Relaxed structures: LaNiO3

In LaNiO3, one Ni atom in 8 was replaced by Cr, Pb or Bi. All runs used one cell of 40 atoms, in which the atoms and the lattice relaxed.

LaNiO3 (R-3c), relaxed in HISS:
{"group": "R-3c", "cell": {"a": 5.376, "c": 13.026}, "sites": [["La", "6a", 0, 0, 0.25], ["Ni", "6b", 0, 0, 0], ["O", "18e", 0, 0.4638, 0.75]]}

Cr substituting for Ni in LaNiO3 (R-3c), 1 in 8, spin-polarized, relaxed in r2SCAN:
{"group": "R-3", "cell": {"a": 10.956, "c": 13.11}, "sites": [["Cr", "3a", 0, 0, 0], ["La", "6c", 0, 0, 0.2517], ["La", "18f", 0.0023, 0.5018, 0.2494], ["Ni", "3b", 0, 0, 0.5], ["Ni", "9d", 0, 0.5, 0.5], ["Ni", "9e", 0, 0.5, 0], ["O", "18f", 0.0019, 0.2799, 0.2532], ["O", "18f", 0.0056, 0.7814, 0.2492], ["O", "18f", 0.0531, 0.8894, 0.9177], ["O", "18f", 0.0595, 0.1699, 0.4159]]}

Cr substituting for Ni in LaNiO3 (R-3c), 1 in 8, spin-polarized, relaxed in PBEsol (doubtful):
{"group": "R-3", "cell": {"a": 10.836, "c": 12.98}, "sites": [["Cr", "3a", 0, 0, 0], ["La", "6c", 0, 0, 0.2521], ["La", "18f", 0.0066, 0.5032, 0.2496], ["Ni", "3b", 0, 0, 0.5], ["Ni", "9d", 0, 0.5, 0.5], ["Ni", "9e", 0, 0.5, 0], ["O", "18f", 0.0029, 0.7768, 0.2474], ["O", "18f", 0.0034, 0.7264, 0.7462], ["O", "18f", 0.0519, 0.8873, 0.9167], ["O", "18f", 0.0648, 0.167, 0.417]]}

Cr substituting for Ni in LaNiO3 (R-3c), 1 in 8, spin-polarized, relaxed in r2SCAN+rVV10:
{"group": "R-3", "cell": {"a": 10.917, "c": 13.07}, "sites": [["Cr", "3a", 0, 0, 0], ["La", "6c", 0, 0, 0.2514], ["La", "18f", 0.0027, 0.5021, 0.2495], ["Ni", "3b", 0, 0, 0.5], ["Ni", "9d", 0, 0.5, 0.5], ["Ni", "9e", 0, 0.5, 0], ["O", "18f", 0.0013, 0.2786, 0.2533], ["O", "18f", 0.0053, 0.7804, 0.2491], ["O", "18f", 0.0536, 0.8896, 0.9175], ["O", "18f", 0.0607, 0.1697, 0.416]]}

Cr substituting for Ni in LaNiO3 (R-3c), 1 in 8, spin-polarized, relaxed in HISS:
{"group": "R-3", "cell": {"a": 10.915, "c": 13.079}, "sites": [["Cr", "3a", 0, 0, 0], ["La", "6c", 0, 0, 0.2494], ["La", "18f", 0.0023, 0.5033, 0.25], ["Ni", "3b", 0, 0, 0.5], ["Ni", "9d", 0, 0.5, 0.5], ["Ni", "9e", 0, 0.5, 0], ["O", "18f", 0.0055, 0.7796, 0.2477], ["O", "18f", 0.0066, 0.2822, 0.2555], ["O", "18f", 0.0547, 0.8872, 0.9157], ["O", "18f", 0.063, 0.1731, 0.4133]]}

Pb substituting for Ni in LaNiO3 (R-3c), 1 in 8, relaxed in r2SCAN:
{"group": "R-3", "cell": {"a": 11.031, "c": 13.255}, "sites": [["La", "6c", 0, 0, 0.2549], ["La", "18f", 0.0159, 0.504, 0.2501], ["Ni", "3b", 0, 0, 0.5], ["Ni", "9d", 0, 0.5, 0.5], ["Ni", "9e", 0, 0.5, 0], ["O", "18f", 0.0078, 0.7819, 0.2429], ["O", "18f", 0.009, 0.7288, 0.7398], ["O", "18f", 0.0466, 0.869, 0.911], ["O", "18f", 0.0714, 0.1668, 0.4169], ["Pb", "3a", 0, 0, 0]]}

Pb substituting for Ni in LaNiO3 (R-3c), 1 in 8, relaxed in PBEsol:
{"group": "R-3", "cell": {"a": 10.99, "c": 13.123}, "sites": [["La", "6c", 0, 0, 0.2552], ["La", "18f", 0.0171, 0.5036, 0.2505], ["Ni", "3b", 0, 0, 0.5], ["Ni", "9d", 0, 0.5, 0.5], ["Ni", "9e", 0, 0.5, 0], ["O", "18f", 0.0078, 0.7836, 0.2426], ["O", "18f", 0.0098, 0.7284, 0.7389], ["O", "18f", 0.0442, 0.8654, 0.911], ["O", "18f", 0.0709, 0.1666, 0.4169], ["Pb", "3a", 0, 0, 0]]}

Pb substituting for Ni in LaNiO3 (R-3c), 1 in 8, relaxed in r2SCAN+rVV10:
{"group": "R-3", "cell": {"a": 10.996, "c": 13.206}, "sites": [["La", "6c", 0, 0, 0.255], ["La", "18f", 0.0158, 0.5041, 0.25], ["Ni", "3b", 0, 0, 0.5], ["Ni", "9d", 0, 0.5, 0.5], ["Ni", "9e", 0, 0.5, 0], ["O", "18f", 0.0079, 0.7813, 0.243], ["O", "18f", 0.0088, 0.7293, 0.7401], ["O", "18f", 0.0472, 0.8695, 0.9112], ["O", "18f", 0.0718, 0.1666, 0.4169], ["Pb", "3a", 0, 0, 0]]}

Pb substituting for Ni in LaNiO3 (R-3c), 1 in 8, relaxed in HSE06:
{"group": "R-3", "cell": {"a": 10.996, "c": 13.228}, "sites": [["La", "6c", 0, 0, 0.256], ["La", "18f", 0.0163, 0.5044, 0.2497], ["Ni", "3b", 0, 0, 0.5], ["Ni", "9d", 0, 0.5, 0.5], ["Ni", "9e", 0, 0.5, 0], ["O", "18f", 0.0057, 0.7256, 0.7379], ["O", "18f", 0.0122, 0.7854, 0.244], ["O", "18f", 0.0477, 0.8698, 0.9112], ["O", "18f", 0.0703, 0.1657, 0.4176], ["Pb", "3a", 0, 0, 0]]}

Bi substituting for Ni in LaNiO3 (R-3c), 1 in 8, relaxed in r2SCAN:
{"group": "R-3", "cell": {"a": 11.049, "c": 13.286}, "sites": [["Bi", "3a", 0, 0, 0], ["La", "6c", 0, 0, 0.2557], ["La", "18f", 0.0166, 0.5043, 0.2499], ["Ni", "3b", 0, 0, 0.5], ["Ni", "9d", 0, 0.5, 0.5], ["Ni", "9e", 0, 0.5, 0], ["O", "18f", 0.0082, 0.7825, 0.2426], ["O", "18f", 0.0096, 0.7286, 0.7392], ["O", "18f", 0.0474, 0.8689, 0.9103], ["O", "18f", 0.072, 0.1669, 0.417]]}

Bi substituting for Ni in LaNiO3 (R-3c), 1 in 8, relaxed in PBEsol:
{"group": "R-3", "cell": {"a": 11.005, "c": 13.161}, "sites": [["Bi", "3a", 0, 0, 0], ["La", "6c", 0, 0, 0.2559], ["La", "18f", 0.0178, 0.5039, 0.2503], ["Ni", "3b", 0, 0, 0.5], ["Ni", "9d", 0, 0.5, 0.5], ["Ni", "9e", 0, 0.5, 0], ["O", "18f", 0.0081, 0.7838, 0.2426], ["O", "18f", 0.0103, 0.7284, 0.7384], ["O", "18f", 0.0444, 0.8661, 0.9101], ["O", "18f", 0.0714, 0.1667, 0.4171]]}

Bi substituting for Ni in LaNiO3 (R-3c), 1 in 8, relaxed in r2SCAN+rVV10:
{"group": "R-3", "cell": {"a": 11.015, "c": 13.24}, "sites": [["Bi", "3a", 0, 0, 0], ["La", "6c", 0, 0, 0.2557], ["La", "18f", 0.0165, 0.5044, 0.2498], ["Ni", "3b", 0, 0, 0.5], ["Ni", "9d", 0, 0.5, 0.5], ["Ni", "9e", 0, 0.5, 0], ["O", "18f", 0.0081, 0.7818, 0.2426], ["O", "18f", 0.0094, 0.7292, 0.7395], ["O", "18f", 0.0477, 0.8694, 0.9105], ["O", "18f", 0.0724, 0.1668, 0.4169]]}

Bi substituting for Ni in LaNiO3 (R-3c), 1 in 8, relaxed in HSE06:
{"group": "R-3", "cell": {"a": 11.025, "c": 13.269}, "sites": [["Bi", "3a", 0, 0, 0], ["La", "6c", 0, 0, 0.2553], ["La", "18f", 0.0161, 0.5046, 0.2501], ["Ni", "3b", 0, 0, 0.5], ["Ni", "9d", 0, 0.5, 0.5], ["Ni", "9e", 0, 0.5, 0], ["O", "18f", 0.0082, 0.7269, 0.7376], ["O", "18f", 0.011, 0.7851, 0.2425], ["O", "18f", 0.0482, 0.8667, 0.9094], ["O", "18f", 0.0715, 0.1665, 0.4172]]}
